Tetragonal Sn2Pb2Se3S from first principles

This crystal was built from SnGeTe2 (P4/mmm; itself made from GeTe by substitution) by replacing Te by Se, then replacing Ge by Pb, then replacing 25% of the Se by S in an ordered pattern.

Method
PBEsol: plane-wave DFT (VASP), gave the structure
PET-OMAD-S: machine-learned potential, relaxed for itself

Computing times, on virtual CPUs of a shared server
Method | k-points | One run
PBEsol (VASP) | 5×5×5 | 3 min on 1 CPU
PET-OMAD-S | n/a | under 1 s on 1 CPU
One run is the wall time to compute the 8-atom cell from scratch, at fixed geometry with those k-points, plus any analysis of its bands, orbitals and charges, which differs between methods.

A machine-learned potential finds that this structure, once disturbed, distorts and gains at least 6 meV per atom. The formation energy's elemental references include the S8 molecule.

Structure
The crystal is tetragonal (I4/mmm). Its primitive cell in POSCAR format:
Sn2Pb2Se3S
1.0
-4.2291 -4.2291 0
4.2291 -4.2291 0
-4.2291 0 5.9929
Pb Sn S Se
2 2 1 3
Direct
0.25 0.25 0.5
0.75 0.75 0.5
0.9934 0.0066 0.0132
0.5066 0.4934 0.9868
0.75 0.25 0.5
0.25 0.75 0.5
0.5 0 0
0 0.5 0

Sn has 1 S at 2.92 and 5 Se at 2.99 to 3.08 Å; Pb has 2 S at 2.99 and 4 Se at 2.99 to 3.00 Å.

Properties
Method | Formation energy (eV/atom) | Volume per atom (Å³) | Bulk modulus (GPa)
PBEsol | −0.487 | 26.80 | n/a
PET-OMAD-S | −0.485 | 26.74 | 51

It has no band gap in PBEsol.

Stability
At 0 K, PET-OMAD-S finds it unstable, with imaginary vibration at the zone centre (down to 71i cm⁻¹).